Relaxed structures: V6OsGe

In V6OsGe, one Ge atom in 4 was replaced by Ga, As or Sb. All runs used one cell of 32 atoms, in which the atoms and the lattice relaxed.

Ga substituting for Ge in V6OsGe (Pm-3), 1 in 4, relaxed in PBE (VASP):
{"group": "Im-3", "cell": {"a": 9.551}, "sites": [["Ga", "2a", 0, 0, 0], ["Ge", "6b", 0, 0, 0.5], ["Os", "8c", 0.25, 0.25, 0.25], ["V", "24g", 0, 0.1265, 0.2512], ["V", "24g", 0, 0.373, 0.2499]]}

As substituting for Ge in V6OsGe (Pm-3), 1 in 4, relaxed in PBE (VASP):
{"group": "Im-3", "cell": {"a": 9.546}, "sites": [["As", "2a", 0, 0, 0], ["Ge", "6b", 0, 0, 0.5], ["Os", "8c", 0.25, 0.25, 0.25], ["V", "24g", 0, 0.1266, 0.2493], ["V", "24g", 0, 0.3737, 0.2502]]}

Sb substituting for Ge in V6OsGe (Pm-3), 1 in 4, relaxed in PBE (VASP):
{"group": "Im-3", "cell": {"a": 9.593}, "sites": [["Ge", "6b", 0, 0, 0.5], ["Os", "8c", 0.25, 0.25, 0.25], ["Sb", "2a", 0, 0, 0], ["V", "24g", 0, 0.1289, 0.2557], ["V", "24g", 0, 0.3739, 0.2498]]}
